Relaxed structures: BaLa2Se3

One point defect at a time was put into BaLa2Se3: Se vacancy (next to 3 Ba and 3 La); La-on-Ba antisite; Ba-on-La antisite. The perfect cell has 24 atoms. Its lattice was held, and the atoms relaxed.

BaLa2Se3 (P-3m1), relaxed in SG4 (VASP):
{"group": "P-3m1", "cell": {"a": 4.328, "c": 10.81}, "sites": [["Ba", "1a", 0, 0, 0], ["La", "2d", "1/3", "2/3", 0.6539], ["Se", "1b", 0, 0, 0.5], ["Se", "2d", "1/3", "2/3", 0.1858]]}

BaLa2Se3 (P-3m1), relaxed in r2SCAN+D4 (our DFT code):
{"group": "P-3m1", "cell": {"a": 4.393, "c": 10.938}, "sites": [["Ba", "1a", 0, 0, 0], ["La", "2d", "1/3", "2/3", 0.6533], ["Se", "1b", 0, 0, 0.5], ["Se", "2d", "1/3", "2/3", 0.1854]]}

A neutral Se vacancy (next to 3 Ba and 3 La) in BaLa2Se3 (P-3m1), 24-atom cell, relaxed in r2SCAN (our DFT code):
{"group": "P3m1", "cell": {"a": 8.813, "c": 10.968}, "sites": [["Ba", "1b", "1/3", "2/3", 0.9998], ["Ba", "3d", 0.3322, 0.1661, 0.9994], ["La", "1a", 0, 0, 0.3491], ["La", "1c", "2/3", "1/3", 0.6548], ["La", "3d", 0.0024, 0.5012, 0.3469], ["La", "3d", 0.1693, 0.3386, 0.6518], ["Se", "1b", "1/3", "2/3", 0.5012], ["Se", "1c", "2/3", "1/3", 0.1838], ["Se", "3d", 0.1659, 0.3319, 0.1852], ["Se", "3d", 0.3342, 0.1671, 0.5006], ["Se", "3d", 0.5002, 0.0004, 0.8151]]}

A neutral Se vacancy (next to 3 Ba and 3 La) in BaLa2Se3 (P-3m1), 24-atom cell, relaxed in PBEsol (our DFT code):
{"group": "P3m1", "cell": {"a": 8.676, "c": 10.821}, "sites": [["Ba", "1b", "1/3", "2/3", 0.9999], ["Ba", "3d", 0.3323, 0.1661, 0.9998], ["La", "1a", 0, 0, 0.3477], ["La", "1c", "2/3", "1/3", 0.6557], ["La", "3d", 0.0015, 0.5008, 0.3458], ["La", "3d", 0.1696, 0.3392, 0.6526], ["Se", "1b", "1/3", "2/3", 0.5014], ["Se", "1c", "2/3", "1/3", 0.1829], ["Se", "3d", 0.1659, 0.3319, 0.1853], ["Se", "3d", 0.3337, 0.1669, 0.5008], ["Se", "3d", 0.5002, 0.0004, 0.8151]]}

A neutral Se vacancy (next to 3 Ba and 3 La) in BaLa2Se3 (P-3m1), 24-atom cell, relaxed in SG4 (VASP):
{"group": "P3m1", "cell": {"a": 8.657, "c": 10.81}, "sites": [["Ba", "1b", "1/3", "2/3", 0.9998], ["Ba", "3d", 0.3325, 0.1663, 0.9999], ["La", "1a", 0, 0, 0.3479], ["La", "1c", "2/3", "1/3", 0.6554], ["La", "3d", 0.0017, 0.5009, 0.346], ["La", "3d", 0.1697, 0.3395, 0.6522], ["Se", "1b", "1/3", "2/3", 0.5014], ["Se", "1c", "2/3", "1/3", 0.1833], ["Se", "3d", 0.1659, 0.3319, 0.1856], ["Se", "3d", 0.3337, 0.1669, 0.5007], ["Se", "3d", 0.5002, 0.0005, 0.8148]]}

A neutral Se vacancy (next to 3 Ba and 3 La) in BaLa2Se3 (P-3m1), 24-atom cell, relaxed in r2SCAN+D4 (our DFT code):
{"group": "P3m1", "cell": {"a": 8.786, "c": 10.938}, "sites": [["Ba", "1b", "1/3", "2/3", 0], ["Ba", "3d", 0.3317, 0.1658, 0.9991], ["La", "1a", 0, 0, 0.3489], ["La", "1c", "2/3", "1/3", 0.6551], ["La", "3d", 0.0021, 0.5011, 0.3466], ["La", "3d", 0.1689, 0.3378, 0.6523], ["Se", "1b", "1/3", "2/3", 0.5014], ["Se", "1c", "2/3", "1/3", 0.1833], ["Se", "3d", 0.1659, 0.3319, 0.1851], ["Se", "3d", 0.3343, 0.1671, 0.5006], ["Se", "3d", 0.5002, 0.0004, 0.8153]]}

A neutral La-on-Ba antisite in BaLa2Se3 (P-3m1), 24-atom cell, relaxed in r2SCAN (our DFT code):
{"group": "P-3m1", "cell": {"a": 8.813, "c": 10.968}, "sites": [["Ba", "3e", 0, 0.5, 0], ["La", "1a", 0, 0, 0], ["La", "2d", "1/3", "2/3", 0.6594], ["La", "6i", 0.1657, 0.3315, 0.3443], ["Se", "1b", 0, 0, 0.5], ["Se", "2d", "1/3", "2/3", 0.1865], ["Se", "3f", 0, 0.5, 0.5], ["Se", "6i", 0.1612, 0.3225, 0.8216]]}

A neutral La-on-Ba antisite in BaLa2Se3 (P-3m1), 24-atom cell, relaxed in PBEsol (our DFT code):
{"group": "P-3m1", "cell": {"a": 8.676, "c": 10.821}, "sites": [["Ba", "3e", 0, 0.5, 0], ["La", "1a", 0, 0, 0], ["La", "2d", "1/3", "2/3", 0.6603], ["La", "6i", 0.166, 0.332, 0.3437], ["Se", "1b", 0, 0, 0.5], ["Se", "2d", "1/3", "2/3", 0.1862], ["Se", "3f", 0, 0.5, 0.5], ["Se", "6i", 0.1613, 0.3225, 0.8216]]}

A neutral La-on-Ba antisite in BaLa2Se3 (P-3m1), 24-atom cell, relaxed in SG4 (VASP):
{"group": "P-3m1", "cell": {"a": 8.657, "c": 10.81}, "sites": [["Ba", "3e", 0, 0.5, 0], ["La", "1a", 0, 0, 0], ["La", "2d", "1/3", "2/3", 0.6602], ["La", "6i", 0.166, 0.3319, 0.3439], ["Se", "1b", 0, 0, 0.5], ["Se", "2d", "1/3", "2/3", 0.1865], ["Se", "3f", 0, 0.5, 0.5], ["Se", "6i", 0.1612, 0.3224, 0.8214]]}

A neutral La-on-Ba antisite in BaLa2Se3 (P-3m1), 24-atom cell, relaxed in r2SCAN+D4 (our DFT code):
{"group": "P-3m1", "cell": {"a": 8.786, "c": 10.938}, "sites": [["Ba", "3e", 0, 0.5, 0], ["La", "1a", 0, 0, 0], ["La", "2d", "1/3", "2/3", 0.6597], ["La", "6i", 0.1658, 0.3316, 0.3441], ["Se", "1b", 0, 0, 0.5], ["Se", "2d", "1/3", "2/3", 0.1863], ["Se", "3f", 0, 0.5, 0.5], ["Se", "6i", 0.1613, 0.3226, 0.8217]]}

A neutral Ba-on-La antisite in BaLa2Se3 (P-3m1), 24-atom cell, relaxed in r2SCAN (our DFT code):
{"group": "P3m1", "cell": {"a": 8.813, "c": 10.968}, "sites": [["Ba", "1a", 0, 0, 0.3409], ["Ba", "1b", "1/3", "2/3", 0.9927], ["Ba", "3d", 0.3339, 0.1669, 0.0002], ["La", "1c", "2/3", "1/3", 0.66], ["La", "3d", 0.0032, 0.5016, 0.3469], ["La", "3d", 0.1681, 0.3362, 0.6547], ["Se", "1a", 0, 0, 0.8144], ["Se", "1b", "1/3", "2/3", 0.5007], ["Se", "1c", "2/3", "1/3", 0.1874], ["Se", "3d", 0.1735, 0.347, 0.1795], ["Se", "3d", 0.3413, 0.1706, 0.5047], ["Se", "3d", 0.5005, 0.001, 0.8153]]}

A neutral Ba-on-La antisite in BaLa2Se3 (P-3m1), 24-atom cell, relaxed in PBEsol (our DFT code):
{"group": "P3m1", "cell": {"a": 8.676, "c": 10.821}, "sites": [["Ba", "1a", 0, 0, 0.3406], ["Ba", "1b", "1/3", "2/3", 0.9926], ["Ba", "3d", 0.3339, 0.1669, 0.0002], ["La", "1c", "2/3", "1/3", 0.6609], ["La", "3d", 0.0021, 0.5011, 0.3458], ["La", "3d", 0.1675, 0.335, 0.6557], ["Se", "1a", 0, 0, 0.8147], ["Se", "1b", "1/3", "2/3", 0.5007], ["Se", "1c", "2/3", "1/3", 0.187], ["Se", "3d", 0.1737, 0.3475, 0.1798], ["Se", "3d", 0.3412, 0.1706, 0.5046], ["Se", "3d", 0.5003, 0.0007, 0.8152]]}

A neutral Ba-on-La antisite in BaLa2Se3 (P-3m1), 24-atom cell, relaxed in SG4 (VASP):
{"group": "P3m1", "cell": {"a": 8.657, "c": 10.81}, "sites": [["Ba", "1a", 0, 0, 0.3407], ["Ba", "1b", "1/3", "2/3", 0.9924], ["Ba", "3d", 0.3339, 0.167, 0.0002], ["La", "1c", "2/3", "1/3", 0.6608], ["La", "3d", 0.0021, 0.5011, 0.3461], ["La", "3d", 0.1675, 0.335, 0.6555], ["Se", "1a", 0, 0, 0.8145], ["Se", "1b", "1/3", "2/3", 0.5008], ["Se", "1c", "2/3", "1/3", 0.1873], ["Se", "3d", 0.1739, 0.3478, 0.1799], ["Se", "3d", 0.3412, 0.1706, 0.5046], ["Se", "3d", 0.5003, 0.0007, 0.8149]]}

A neutral Ba-on-La antisite in BaLa2Se3 (P-3m1), 24-atom cell, relaxed in r2SCAN+D4 (our DFT code):
{"group": "P3m1", "cell": {"a": 8.786, "c": 10.938}, "sites": [["Ba", "1a", 0, 0, 0.3408], ["Ba", "1b", "1/3", "2/3", 0.9926], ["Ba", "3d", 0.3338, 0.1669, 0.0002], ["La", "1c", "2/3", "1/3", 0.6602], ["La", "3d", 0.003, 0.5015, 0.3467], ["La", "3d", 0.168, 0.3359, 0.6549], ["Se", "1a", 0, 0, 0.8146], ["Se", "1b", "1/3", "2/3", 0.5007], ["Se", "1c", "2/3", "1/3", 0.1872], ["Se", "3d", 0.1735, 0.347, 0.1794], ["Se", "3d", 0.3412, 0.1706, 0.5046], ["Se", "3d", 0.5005, 0.001, 0.8155]]}
